Relaxed structures: EuSrAsI

Shear strain was applied to EuSrAsI between [1-100] and [0001]. The strain is the decrease of the right angle between them, in hundredths of a radian. Only the atoms relaxed in the strained cells.

EuSrAsI (R3m), +2.25% shear strain between [1-100] and [0001], spin-polarized, relaxed in PBEsol (VASP):
{"group": "Cm", "cell": {"a": 7.724, "b": 4.459, "c": 7.936, "beta": 107.64}, "sites": [["As", "2a", 0.2465, 0.5, 0.2401], ["Eu", "2a", 0.0178, 0, 0.0456], ["I", "2a", 0.2532, 0, 0.7583], ["Sr", "2a", 0.4825, 0, 0.456]]}

EuSrAsI (R3m), +4.5% shear strain between [1-100] and [0001], spin-polarized, relaxed in PBEsol (VASP):
{"group": "Cm", "cell": {"a": 7.725, "b": 4.459, "c": 7.882, "beta": 106.47}, "sites": [["As", "2a", 0.2463, 0.5, 0.2401], ["Eu", "2a", 0.0204, 0, 0.0458], ["I", "2a", 0.2536, 0, 0.7584], ["Sr", "2a", 0.4798, 0, 0.4557]]}

EuSrAsI (R3m), +6.75% shear strain between [1-100] and [0001], spin-polarized, relaxed in PBEsol (VASP):
{"group": "Cm", "cell": {"a": 7.728, "b": 4.459, "c": 7.829, "beta": 105.3}, "sites": [["As", "2a", 0.2461, 0.5, 0.24], ["Eu", "2a", 0.0227, 0, 0.0462], ["I", "2a", 0.254, 0, 0.7585], ["Sr", "2a", 0.4772, 0, 0.4552]]}
